Relaxed structures: AuCl

In AuCl, every Cl atom was replaced by F or Br. Each began in the structure of AuCl, and the atoms and the lattice relaxed within its symmetry.

AuCl (I41/amd), relaxed in PBEsol (VASP):
{"group": "I4_1/amd", "origin": 2, "cell": {"a": 6.832, "c": 8.431}, "sites": [["Au", "8d", 0, 0, 0.5], ["Cl", "8e", 0, 0.25, 0.0694]]}

AuF (I41/amd), relaxed in r2SCAN (VASP) (doubtful):
{"group": "I4_1/amd", "origin": 2, "cell": {"a": 6.523, "c": 7.219}, "sites": [["Au", "8d", 0, 0, 0.5], ["F", "8e", 0, 0.25, 0.073]]}

AuF (I41/amd), relaxed in PBEsol (VASP):
{"group": "I4_1/amd", "origin": 2, "cell": {"a": 6.411, "c": 7.175}, "sites": [["Au", "8d", 0, 0, 0.5], ["F", "8e", 0, 0.25, 0.0682]]}

AuBr (I41/amd), relaxed in r2SCAN (VASP) (doubtful):
{"group": "I4_1/amd", "origin": 2, "cell": {"a": 7.155, "c": 9.188}, "sites": [["Au", "8d", 0, 0, 0.5], ["Br", "8e", 0, 0.25, 0.0719]]}

AuBr (I41/amd), held on the lattice of AuCl, relaxed in r2SCAN (VASP):
{"group": "I4_1/amd", "origin": 2, "cell": {"a": 6.909, "c": 8.625}, "sites": [["Au", "8d", 0, 0, 0.5], ["Br", "8e", 0, 0.25, 0.0566]]}

AuBr (I41/amd), held on the lattice of AuCl, relaxed in PBEsol (VASP):
{"group": "I4_1/amd", "origin": 2, "cell": {"a": 6.832, "c": 8.431}, "sites": [["Au", "8d", 0, 0, 0.5], ["Br", "8e", 0, 0.25, 0.0528]]}
